Relaxed structures: Pd3Cu4

The amount of Zn in Pd3Cu4 was varied, by putting it in place of one Pd atom in cells of 28 and 14 atoms. In each cell the atoms and the lattice relaxed.

Zn substituting for Pd in Pd3Cu4 (R-3), 8.33% Zn, relaxed in PBEsol (VASP):
28
Lattice="5.5264 -3.1588 3.4232 -5.5057 -3.1759 3.3739 -0.0252 -6.3329 -3.3968" pbc="T T T"
Cu -0.002 -6.344 -0.893
Cu -2.291 -6.782 -0.06
Cu 1.52 -8.098 -0.029
Cu 0.757 -4.147 -0.024
Pd 3.149 -9.938 0.829
Pd -4.693 -7.225 0.802
Pd 1.56 -1.811 0.822
Pd -0.81 -8.633 0.883
Pd 2.378 -5.89 0.918
Pd -1.6 -4.502 0.886
Cu 0.807 -10.519 1.682
Cu -3.212 -9.073 1.732
Cu -0.011 -6.345 1.66
Cu -4.01 -4.87 1.653
Cu 3.197 -3.589 1.672
Cu -0.786 -2.214 1.747
Cu 3.998 -7.726 1.76
Pd 1.577 -8.166 2.53
Pd -2.395 -6.771 2.499
Pd 0.796 -4.075 2.534
Pd -1.572 -10.842 2.573
Pd 4.703 -5.429 2.613
Zn -3.078 -2.719 2.619
Cu -0.781 -8.537 3.438
Cu -1.55 -4.562 3.426
Cu 2.287 -5.898 3.511
Cu -0.04 -6.329 4.191
Cu 0.064 -6.313 6.728

Zn substituting for Pd in Pd3Cu4 (R-3), 16.7% Zn, relaxed in PBEsol (VASP):
14
Lattice="-0.7219 -0.141 -5.1506 5.7082 -2.7499 -1.0237 -6.4214 -3.1513 -2.5863" pbc="T T T"
Cu -2.835 -4.415 -7.195
Cu -1.083 -5.964 -6.194
Pd -1.782 -2.243 -6.22
Pd 2.46 -3.407 -5.62
Cu -4.301 -2.753 -5.642
Cu -0.025 -3.874 -5.171
Pd -2.508 -4.31 -4.614
Pd 1.054 -1.651 -4.129
Cu -1.412 -2.179 -3.611
Cu 2.876 -3.277 -3.078
Zn -3.903 -2.681 -3.081
Pd 0.384 -3.84 -2.607
Cu 1.404 -1.63 -1.56
Cu 5.693 -2.75 -1.051
